Relaxed structures: Pd3Ga7

In Pd3Ga7, every Ga atom was replaced by Mg, Al, Cd or Sn. Each began in the structure of Pd3Ga7, and the atoms and the lattice relaxed within its symmetry.

Pd3Ga7 (Im-3m), relaxed in TM (VASP):
{"group": "Im-3m", "cell": {"a": 8.722}, "sites": [["Ga", "12d", 0, 0.25, 0.5], ["Ga", "16f", 0.1649, 0.1649, 0.1649], ["Pd", "12e", 0, 0, 0.3435]]}

Pd3Mg7 (Im-3m), relaxed in TM (VASP):
{"group": "Im-3m", "cell": {"a": 9.225}, "sites": [["Mg", "12d", 0, 0.25, 0.5], ["Mg", "16f", 0.159, 0.159, 0.159], ["Pd", "12e", 0, 0, 0.3466]]}

Pd3Al7 (Im-3m), relaxed in TM (VASP):
{"group": "Im-3m", "cell": {"a": 8.689}, "sites": [["Al", "12d", 0, 0.25, 0.5], ["Al", "16f", 0.1619, 0.1619, 0.1619], ["Pd", "12e", 0, 0, 0.3438]]}

Pd3Cd7 (Im-3m), unstable to distortion according to a learned potential, relaxed in PBEsol (Quantum ESPRESSO):
{"group": "Im-3m", "cell": {"a": 9.297}, "sites": [["Cd", "12d", 0, 0.25, 0.5], ["Cd", "16f", 0.1612, 0.1612, 0.1612], ["Pd", "12e", 0, 0, 0.3474]]}

Pd3Cd7 (Im-3m), unstable to distortion according to a learned potential, relaxed in TM (VASP):
{"group": "Im-3m", "cell": {"a": 9.341}, "sites": [["Cd", "12d", 0, 0.25, 0.5], ["Cd", "16f", 0.1613, 0.1613, 0.1613], ["Pd", "12e", 0, 0, 0.3475]]}

Pd3Sn7 (Im-3m), relaxed in TM (VASP):
{"group": "Im-3m", "cell": {"a": 9.572}, "sites": [["Pd", "12e", 0, 0, 0.3405], ["Sn", "12d", 0, 0.25, 0.5], ["Sn", "16f", 0.1643, 0.1643, 0.1643]]}

Pd3Cd7 (Im-3m), held on the lattice of Pd3Ga7, relaxed in TM (VASP):
{"group": "Im-3m", "cell": {"a": 8.723}, "sites": [["Cd", "12d", 0, 0.25, 0.5], ["Cd", "16f", 0.1648, 0.1648, 0.1648], ["Pd", "12e", 0, 0, 0.3433]]}
